Relaxed structures: NbMoSe4

The amount of Sb in NbMoSe4 was varied, by putting it in place of one Se atom (next to 3 Mo) in cells of 24 and 6 atoms. In each cell the atoms and the lattice relaxed.

Sb substituting for Se (next to 3 Mo) in NbMoSe4 (P-6m2), 6.25% Sb, relaxed in rev-vdW-DF2 (VASP):
{"group": "P3m1", "cell": {"a": 6.822, "c": 12.394}, "sites": [["Mo", "1c", "2/3", "1/3", 0.9995], ["Mo", "3d", 0.1701, 0.3403, 0.9991], ["Nb", "1c", "2/3", "1/3", 0.4983], ["Nb", "3d", 0.1719, 0.3438, 0.4989], ["Sb", "1a", 0, 0, 0.1499], ["Se", "1a", 0, 0, 0.8734], ["Se", "1b", "1/3", "2/3", 0.3583], ["Se", "1b", "1/3", "2/3", 0.6393], ["Se", "3d", 0.3291, 0.1645, 0.3639], ["Se", "3d", 0.3325, 0.1663, 0.6339], ["Se", "3d", 0.5001, 0.0002, 0.1309], ["Se", "3d", 0.501, 0.002, 0.8669]]}

Sb substituting for Se (next to 3 Mo) in NbMoSe4 (P-6m2), 25% Sb, relaxed in rev-vdW-DF2 (VASP) (doubtful):
6
Lattice="3.4001 0 0 -1.7 2.9446 0 0 0 12.7673" pbc="T T T"
Sb 1.7 0.982 1.828
Se 0 1.963 4.748
Nb 0 0 6.437
Se 0 1.963 8.142
Se 1.7 0.982 10.97
Mo 0 0 12.561
